Relaxed structures: Si4Ge3Sn

In Si4Ge3Sn, one Sn atom in 4 was replaced by In, Sb or Pb. All runs used one cell of 32 atoms, in which the atoms and the lattice relaxed.

Si4Ge3Sn (P3m1), relaxed in PBEsol (VASP):
{"group": "P3m1", "cell": {"a": 3.985, "c": 13.155}, "sites": [["Ge", "1a", 0, 0, 0.4119], ["Ge", "1a", 0, 0, 0.5982], ["Ge", "1c", "2/3", "1/3", 0.3484], ["Si", "1a", 0, 0, 0.8922], ["Si", "1b", "1/3", "2/3", 0.657], ["Si", "1b", "1/3", "2/3", 0.8375], ["Si", "1c", "2/3", "1/3", 0.1661], ["Sn", "1a", 0, 0, 0.0887]]}

In substituting for Sn in Si4Ge3Sn (P3m1), 1 in 4, relaxed in PBEsol (VASP):
{"group": "P3m1", "cell": {"a": 7.937, "c": 13.231}, "sites": [["Ge", "1a", 0, 0, 0.4016], ["Ge", "1a", 0, 0, 0.587], ["Ge", "1b", "1/3", "2/3", 0.6525], ["Ge", "3d", 0.0002, 0.5001, 0.4026], ["Ge", "3d", 0.0003, 0.5001, 0.5875], ["Ge", "3d", 0.3342, 0.1671, 0.6516], ["In", "1a", 0, 0, 0.9181], ["Si", "1a", 0, 0, 0.1096], ["Si", "1b", "1/3", "2/3", 0.8341], ["Si", "1c", "2/3", "1/3", 0.1627], ["Si", "1c", "2/3", "1/3", 0.3429], ["Si", "3d", 0.0002, 0.5001, 0.1069], ["Si", "3d", 0.1665, 0.333, 0.1634], ["Si", "3d", 0.1672, 0.3344, 0.3429], ["Si", "3d", 0.3266, 0.1633, 0.8317], ["Sn", "3d", 0.5019, 0.0039, 0.9105]]}

Sb substituting for Sn in Si4Ge3Sn (P3m1), 1 in 4, relaxed in PBEsol (VASP):
{"group": "P3m1", "cell": {"a": 7.987, "c": 13.101}, "sites": [["Ge", "1a", 0, 0, 0.3999], ["Ge", "1a", 0, 0, 0.5873], ["Ge", "1b", "1/3", "2/3", 0.6497], ["Ge", "3d", 0.0003, 0.5001, 0.5875], ["Ge", "3d", 0.3329, 0.1664, 0.6501], ["Ge", "3d", 0.5001, 0.0003, 0.4], ["Sb", "1a", 0, 0, 0.9104], ["Si", "1a", 0, 0, 0.1126], ["Si", "1b", "1/3", "2/3", 0.8325], ["Si", "1c", "2/3", "1/3", 0.1627], ["Si", "1c", "2/3", "1/3", 0.3431], ["Si", "3d", 0.1664, 0.3328, 0.3429], ["Si", "3d", 0.1675, 0.335, 0.1623], ["Si", "3d", 0.34, 0.17, 0.8336], ["Si", "3d", 0.5003, 0.0005, 0.1105], ["Sn", "3d", 0.0047, 0.5023, 0.9138]]}

Pb substituting for Sn in Si4Ge3Sn (P3m1), 1 in 4, relaxed in PBEsol (VASP):
{"group": "P3m1", "cell": {"a": 7.98, "c": 13.186}, "sites": [["Ge", "1a", 0, 0, 0.4016], ["Ge", "1a", 0, 0, 0.5881], ["Ge", "1b", "1/3", "2/3", 0.6512], ["Ge", "3d", 0, 0.5, 0.4016], ["Ge", "3d", 0.0002, 0.5001, 0.5875], ["Ge", "3d", 0.3342, 0.1671, 0.6507], ["Pb", "1a", 0, 0, 0.9131], ["Si", "1a", 0, 0, 0.1124], ["Si", "1b", "1/3", "2/3", 0.8335], ["Si", "1c", "2/3", "1/3", 0.1627], ["Si", "1c", "2/3", "1/3", 0.343], ["Si", "3d", 0.1669, 0.3338, 0.3434], ["Si", "3d", 0.1672, 0.3344, 0.1634], ["Si", "3d", 0.3382, 0.1691, 0.8323], ["Si", "3d", 0.5001, 0.0002, 0.1079], ["Sn", "3d", 0.0004, 0.5002, 0.9114]]}
